Li2BaSiSTeSe2 (Cm)

This crystal was built from Li2BaSiSSe3 (Cm) by replacing 33.3% of the Se by Te in an ordered pattern.

Method
GPAW relaxed the cell in PBEsol, with GPAW's PBE PAW data sets, plane waves to 450 eV, Gaussian smearing of 0.02 eV. That geometry also served for the hybrid HSE06 (VASP). A copy was also relaxed with the machine-learned potential PET-OMat-S.

Computing times, on virtual CPUs of a shared Intel Xeon server
Method | k-points | One run
PBEsol (GPAW) | 5×5×5 | 69 s on 2 CPUs
r2SCAN (GPAW) | 5×5×5 | 2.7 min on 2 CPUs
HSE06 (VASP) | 3×3×3 | not given
HSE12s (VASP) | 3×3×3 | not given
PET-OMat-S | n/a | under 1 s on 1 CPU
One run is the wall time to compute the 8-atom cell from scratch, at fixed geometry with those k-points, plus any analysis of its bands, orbitals and charges, which differs between methods. Semilocal runs correct the energies, forces and stresses of HSE06 (VASP) and HSE12s (VASP) for a coarse k-mesh, and a single run's time leaves them out.

Spin-orbit coupling is left out of the properties listed below, though the crystal holds Te. The formation energy's elemental references include the S8 molecule. The HSE06 k-mesh is coarse, which can put its gap about 0.05 eV off.

Properties
Property | Method and value
Band gap (eV) | PBEsol gives 1.48, HSE06 gives 2.38
Formation energy (eV/atom) | PBEsol gives −1.173, PET-OMat-S gives −1.175
Volume per atom (Å³) | PBEsol gives 25.30, PET-OMat-S gives 26.68
Bulk modulus (GPa) | PBEsol gives 35, PET-OMat-S gives 31
Harmonic-mean electron mass (m_e) | PBEsol gives 0.393, HSE06 gives 0.388
Harmonic-mean hole mass (m_e) | PBEsol gives 0.65, HSE06 gives 0.64

In PBEsol the gap is direct; the valence edge is mainly Se p and Te p. mBEEF in the program VASP has no result, as its relaxation didn't settle in 14 steps.

Stability
At 0 K, PBEsol finds no imaginary vibration at the zone centre. Its PBEsol energy of mixing from Li2BaSiSSe3 and Li2BaSiSTe3 in the Cm structure is +6 meV/atom.

Structure
The crystal is monoclinic (Cm). Its primitive cell in extended XYZ format, in Å:
8
Lattice="4.1891 -4.8356 0.058 4.1891 4.8356 0.058 -4.0646 0 4.9386" pbc="T T T"
Li -0.034 -2.619 4.983
Li -0.034 2.619 4.983
Si -2.031 0 2.658
S -3.326 0 4.357
Te 5.032 0 0.636
Se 3.479 -2.97 2.627
Se 3.479 2.97 2.627
Ba 2.068 0 2.376